Computed properties of Ca3Pd2Ag (P4/mmm)

The starting structure is a calculated one from the Alexandria database (agm003437535).

The geometry is from r2SCAN (our DFT code, 500 eV cutoff) under symmetry constraints. Values from PBEsol (our DFT code) and the machine-learned potential PET-OMat-S follow a separate relaxation.

Computing times, on virtual CPUs of a shared AMD EPYC server
Method | k-points | One run
r2SCAN (our DFT code) | 11×11×4 | 51 s on 1 CPU
r2SCAN (VASP) | 11×11×4 | not given
PBEsol (our DFT code) | 11×11×4 | 26 s on 1 CPU
r2SCAN+SOC (our DFT code) | 11×11×4 | 85 s on 2 CPUs
HSE06 (our DFT code) | 10×10×4 | 2.5 min on 8 CPUs
HISS (our DFT code) | 10×10×4 | 1.9 min on 8 CPUs
PET-OMat-S | n/a | under 1 s on 1 CPU
One run is the wall time to compute the 6-atom cell from scratch, at fixed geometry with those k-points, plus any analysis of its bands, orbitals and charges, which differs between methods.

The density of states is a broadened average over interpolated bands, and can be 20% or more from the value at the Fermi level itself.

data_Ca3Pd2Ag
_symmetry_space_group_name_H-M 'P4/mmm'
_symmetry_Int_Tables_number 123
_cell_length_a 3.549
_cell_length_b 3.549
_cell_length_c 10.807
_cell_angle_alpha 90
_cell_angle_beta 90
_cell_angle_gamma 90
loop_
_atom_site_label
_atom_site_fract_x
_atom_site_fract_y
_atom_site_fract_z
Ca1 0 0 0
Ca2 0 0 0.3173
Pd1 0.5 0.5 0.1608
Ag1 0.5 0.5 0.5

Property | r2SCAN | PBEsol | PET-OMat-S
Formation energy (eV/atom) | −0.552 | −0.520 | −0.567
Volume per atom (Å³) | 22.69 | 21.96 | 23.41
Bulk modulus (GPa) | n/a | 55 | 46
Density of states at E_F (states/eV per atom) | 0.35 | 0.38 | n/a
Highest phonon at Γ (cm⁻¹) | n/a | 235 | 216

It has no band gap in r2SCAN. It has none in HSE06 or HISS either.

At 0 K, PBEsol finds no imaginary vibration at the zone centre.